Relaxed structures: GeSiCSn

In GeSiCSn, every Ge atom was replaced by V, Hf or Pb. Each began in the structure of GeSiCSn, and the atoms and the lattice relaxed within its symmetry.

GeSiCSn (P3m1), unstable to distortion according to a learned potential, relaxed in rev-vdW-DF2 (VASP):
{"group": "P3m1", "cell": {"a": 3.25, "c": 23.581}, "sites": [["C", "1b", "1/3", "2/3", 0.3206], ["C", "1c", "2/3", "1/3", 0.1871], ["C", "1c", "2/3", "1/3", 0.426], ["Ge", "1b", "1/3", "2/3", 0.5525], ["Ge", "1b", "1/3", "2/3", 0.9685], ["Ge", "1c", "2/3", "1/3", 0.7222], ["Si", "1b", "1/3", "2/3", 0.4495], ["Si", "1c", "2/3", "1/3", 0.3434], ["Si", "1c", "2/3", "1/3", 0.6158], ["Sn", "1b", "1/3", "2/3", 0.2243], ["Sn", "1b", "1/3", "2/3", 0.8474], ["Sn", "1c", "2/3", "1/3", 0.0927]]}

HfSiCSn (P3m1), unstable to distortion according to a learned potential, relaxed in rev-vdW-DF2 (VASP):
{"group": "P3m1", "cell": {"a": 3.213, "c": 23.807}, "sites": [["C", "1b", "1/3", "2/3", 0.3041], ["C", "1c", "2/3", "1/3", 0.1723], ["C", "1c", "2/3", "1/3", 0.409], ["Hf", "1b", "1/3", "2/3", 0.5546], ["Hf", "1b", "1/3", "2/3", 0.9841], ["Hf", "1c", "2/3", "1/3", 0.757], ["Si", "1b", "1/3", "2/3", 0.4366], ["Si", "1c", "2/3", "1/3", 0.3295], ["Si", "1c", "2/3", "1/3", 0.646], ["Sn", "1b", "1/3", "2/3", 0.2115], ["Sn", "1b", "1/3", "2/3", 0.8624], ["Sn", "1c", "2/3", "1/3", 0.0829]]}

PbSiCSn (P3m1), unstable to distortion according to a learned potential, relaxed in rev-vdW-DF2 (VASP):
{"group": "P3m1", "cell": {"a": 3.285, "c": 26.026}, "sites": [["C", "1b", "1/3", "2/3", 0.3109], ["C", "1c", "2/3", "1/3", 0.1908], ["C", "1c", "2/3", "1/3", 0.4065], ["Pb", "1b", "1/3", "2/3", 0.5372], ["Pb", "1b", "1/3", "2/3", 0.9802], ["Pb", "1c", "2/3", "1/3", 0.7456], ["Si", "1b", "1/3", "2/3", 0.4282], ["Si", "1c", "2/3", "1/3", 0.3319], ["Si", "1c", "2/3", "1/3", 0.6317], ["Sn", "1b", "1/3", "2/3", 0.224], ["Sn", "1b", "1/3", "2/3", 0.8569], ["Sn", "1c", "2/3", "1/3", 0.106]]}

HfSiCSn (P3m1), held on the lattice of GeSiCSn, relaxed in rev-vdW-DF2 (VASP):
{"group": "P3m1", "cell": {"a": 3.25, "c": 23.582}, "sites": [["C", "1b", "1/3", "2/3", 0.3043], ["C", "1c", "2/3", "1/3", 0.1726], ["C", "1c", "2/3", "1/3", 0.4096], ["Hf", "1b", "1/3", "2/3", 0.5548], ["Hf", "1b", "1/3", "2/3", 0.9838], ["Hf", "1c", "2/3", "1/3", 0.7572], ["Si", "1b", "1/3", "2/3", 0.437], ["Si", "1c", "2/3", "1/3", 0.3294], ["Si", "1c", "2/3", "1/3", 0.6459], ["Sn", "1b", "1/3", "2/3", 0.211], ["Sn", "1b", "1/3", "2/3", 0.862], ["Sn", "1c", "2/3", "1/3", 0.0824]]}
